Relaxed structures: Al2MoO6

Films of Al2MoO6 with (100) faces were cut to different thicknesses. Each has the bulk's composition, and bare surfaces. The in-plane lattice was held at the bulk's, and all atoms relaxed.

The (100) surface of Al2MoO6 (P42/mnm), 4.5 Å film, relaxed in HSE06 (VASP):
18
Lattice="4.4792 0 0 0 8.5432 0 0 0 17.0298" pbc="T T F"
O 3.769 1.427 6.32
O 3.769 7.116 6.32
O 3.977 4.272 6.556
Mo 4.228 0 7.231
Al 4.255 2.863 7.505
Al 4.255 5.681 7.505
O 0.901 1.48 8.094
O 0.901 7.063 8.094
O 3.061 0 8.513
O 0.821 4.272 8.517
O 3.14 2.792 8.936
O 3.14 5.751 8.936
Al 2.015 1.409 9.525
Al 2.015 7.134 9.525
Mo 1.989 4.272 9.799
O 1.737 0 10.474
O 1.529 2.844 10.71
O 1.529 5.699 10.71

The (100) surface of Al2MoO6 (P42/mnm), 4.5 Å film, relaxed in PBEsol (Quantum ESPRESSO):
18
Lattice="4.4907 0 0 0 8.5756 0 0 0 17.0298" pbc="T T F"
O 3.77 1.444 6.319
O 3.77 7.132 6.319
O 3.998 4.288 6.525
Mo 4.24 0 7.23
Al 4.274 2.876 7.5
Al 4.274 5.7 7.5
O 0.904 1.478 8.096
O 0.904 7.097 8.096
O 3.055 0 8.527
O 0.81 4.288 8.502
O 3.15 2.809 8.933
O 3.15 5.766 8.933
Al 2.029 1.412 9.53
Al 2.029 7.164 9.53
Mo 1.994 4.288 9.8
O 1.753 0 10.505
O 1.524 2.844 10.711
O 1.524 5.731 10.711

The (100) surface of Al2MoO6 (P42/mnm), 4.5 Å film, relaxed in r2SCAN (VASP):
18
Lattice="4.4862 0 0 0 8.5821 0 0 0 17.0298" pbc="T T F"
O 3.749 1.446 6.343
O 3.749 7.136 6.343
O 3.949 4.291 6.558
Mo 4.24 0 7.24
Al 4.271 2.879 7.506
Al 4.271 5.703 7.506
O 0.924 1.495 8.083
O 0.924 7.088 8.083
O 0.841 4.291 8.466
O 3.084 0 8.564
O 3.167 2.797 8.947
O 3.167 5.786 8.947
Al 2.028 1.412 9.524
Al 2.028 7.17 9.524
Mo 1.997 4.291 9.79
O 1.706 0 10.471
O 1.505 2.845 10.686
O 1.505 5.737 10.686

The (100) surface of Al2MoO6 (P42/mnm), 6.7 Å film, relaxed in HSE06 (VASP):
27
Lattice="4.4792 0 0 0 8.5432 0 0 0 19.2758" pbc="T T F"
O 3.891 1.378 6.436
O 3.97 4.272 6.432
O 3.891 7.165 6.436
Mo 4.317 0 7.436
Al 4.448 2.92 7.417
Al 4.448 5.624 7.417
O 1.031 1.424 8.18
O 1.031 7.119 8.18
O 1 4.272 8.258
O 3.144 0 8.802
O 3.183 2.853 8.787
O 3.183 5.69 8.787
Al 2.24 1.462 9.638
Mo 2.24 4.272 9.638
Al 2.24 7.082 9.638
O 1.335 0 10.474
O 1.296 2.853 10.489
O 1.296 5.69 10.489
O 3.479 4.272 11.017
O 3.448 1.424 11.096
O 3.448 7.119 11.096
Mo 0.162 0 11.839
Al 0.032 2.92 11.859
Al 0.032 5.624 11.859
O 0.588 1.378 12.84
O 0.509 4.272 12.844
O 0.588 7.165 12.84

The (100) surface of Al2MoO6 (P42/mnm), 6.7 Å film, relaxed in PBEsol (Quantum ESPRESSO):
27
Lattice="4.4907 0 0 0 8.5756 0 0 0 19.2758" pbc="T T F"
O 3.901 1.393 6.423
O 3.947 4.288 6.417
O 3.901 7.182 6.423
Mo 4.335 0 7.43
Al 4.462 2.931 7.407
Al 4.462 5.644 7.407
O 1.043 1.428 8.176
O 1.017 4.288 8.221
O 1.043 7.147 8.176
O 3.157 0 8.805
O 3.207 2.865 8.79
O 3.207 5.711 8.79
Al 2.245 1.471 9.638
Mo 2.245 4.288 9.638
Al 2.245 7.105 9.638
O 1.334 0 10.471
O 1.284 2.865 10.485
O 1.284 5.711 10.485
O 3.447 1.428 11.1
O 3.474 4.288 11.054
O 3.447 7.147 11.1
Mo 0.155 0 11.846
Al 0.028 2.931 11.869
Al 0.028 5.644 11.869
O 0.59 1.393 12.853
O 0.544 4.288 12.858
O 0.59 7.182 12.853

The (100) surface of Al2MoO6 (P42/mnm), 6.7 Å film, relaxed in r2SCAN (VASP):
27
Lattice="4.4862 0 0 0 8.5821 0 0 0 19.2758" pbc="T T F"
O 3.889 1.4 6.434
O 3.942 4.291 6.439
O 3.889 7.182 6.434
Mo 4.325 0 7.431
Al 4.45 2.934 7.416
Al 4.45 5.649 7.416
O 1.039 1.438 8.18
O 1.004 4.291 8.232
O 1.039 7.144 8.18
O 3.149 0 8.812
O 3.199 2.857 8.79
O 3.199 5.725 8.79
Al 2.243 1.468 9.638
Mo 2.243 4.291 9.638
Al 2.243 7.114 9.638
O 1.337 0 10.464
O 1.287 2.857 10.485
O 1.287 5.725 10.485
O 3.483 4.291 11.043
O 3.448 1.438 11.096
O 3.448 7.144 11.096
Mo 0.161 0 11.845
Al 0.037 2.934 11.86
Al 0.037 5.649 11.86
O 0.598 1.4 12.842
O 0.544 4.291 12.837
O 0.598 7.182 12.842

The (100) surface of Al2MoO6 (P42/mnm), 9.0 Å film, relaxed in HSE06 (VASP):
36
Lattice="4.4792 0 0 0 8.5432 0 0 0 21.5218" pbc="T T F"
O 3.792 1.389 6.405
O 4.005 4.272 6.446
O 3.792 7.155 6.405
Mo 4.231 0 7.37
Al 4.392 2.913 7.45
Al 4.392 5.63 7.45
O 0.953 1.457 8.127
O 0.953 7.086 8.127
O 0.919 4.272 8.373
O 3.068 0 8.722
O 3.114 2.862 8.798
O 3.114 5.681 8.798
Al 2.113 1.438 9.589
Al 2.113 7.105 9.589
Mo 2.182 4.272 9.699
O 1.305 0 10.409
O 1.297 2.859 10.556
O 1.297 5.684 10.556
O 3.536 1.412 10.965
O 3.536 7.131 10.965
O 3.544 4.272 11.113
Mo 4.421 0 11.823
Al 4.352 2.834 11.933
Al 4.352 5.71 11.933
O 0.874 1.41 12.724
O 0.874 7.134 12.724
O 0.829 4.272 12.8
O 3.159 0 13.149
O 3.193 2.815 13.395
O 3.193 5.729 13.395
Al 2.152 1.359 14.072
Al 2.152 7.185 14.072
Mo 1.992 4.272 14.151
O 1.765 0 15.076
O 1.553 2.883 15.117
O 1.553 5.66 15.117

The (100) surface of Al2MoO6 (P42/mnm), 9.0 Å film, relaxed in PBEsol (Quantum ESPRESSO):
36
Lattice="4.4907 0 0 0 8.5756 0 0 0 21.5218" pbc="T T F"
O 3.807 1.405 6.395
O 3.989 4.288 6.42
O 3.807 7.17 6.395
Mo 4.252 0 7.368
Al 4.412 2.925 7.437
Al 4.412 5.651 7.437
O 0.964 1.461 8.127
O 0.964 7.115 8.127
O 0.919 4.288 8.345
O 3.078 0 8.725
O 3.125 2.876 8.79
O 3.125 5.699 8.79
Al 2.121 1.448 9.599
Al 2.121 7.128 9.599
Mo 2.198 4.288 9.694
O 1.299 0 10.407
O 1.279 2.868 10.558
O 1.279 5.707 10.558
O 3.524 1.42 10.964
O 3.524 7.156 10.964
O 3.545 4.288 11.115
Mo 4.443 0 11.828
Al 4.366 2.84 11.923
Al 4.366 5.736 11.923
O 0.879 1.411 12.731
O 0.879 7.164 12.731
O 0.833 4.288 12.796
O 3.164 0 13.177
O 3.21 2.827 13.394
O 3.21 5.748 13.394
Al 2.167 1.363 14.085
Al 2.167 7.213 14.085
Mo 2.006 4.288 14.154
O 1.744 0 15.102
O 1.562 2.882 15.127
O 1.562 5.693 15.127

The (100) surface of Al2MoO6 (P42/mnm), 9.0 Å film, relaxed in r2SCAN (VASP):
36
Lattice="4.4862 0 0 0 8.5821 0 0 0 21.5218" pbc="T T F"
O 3.799 1.41 6.409
O 3.986 4.291 6.445
O 3.799 7.172 6.409
Mo 4.247 0 7.373
Al 4.4 2.927 7.447
Al 4.4 5.655 7.447
O 0.962 1.471 8.137
O 0.962 7.111 8.137
O 0.912 4.291 8.353
O 3.073 0 8.734
O 3.122 2.869 8.793
O 3.122 5.713 8.793
Al 2.124 1.446 9.599
Al 2.124 7.136 9.599
Mo 2.192 4.291 9.695
O 1.308 0 10.405
O 1.286 2.862 10.557
O 1.286 5.72 10.557
O 3.529 1.429 10.965
O 3.529 7.153 10.965
O 3.551 4.291 11.116
Mo 4.435 0 11.827
Al 4.368 2.845 11.923
Al 4.368 5.737 11.923
O 0.879 1.422 12.729
O 0.879 7.16 12.729
O 0.83 4.291 12.788
O 3.155 0 13.168
O 3.205 2.82 13.385
O 3.205 5.762 13.385
Al 2.157 1.364 14.075
Mo 2.004 4.291 14.149
Al 2.157 7.218 14.075
O 1.743 0 15.077
O 1.556 2.881 15.113
O 1.556 5.701 15.113
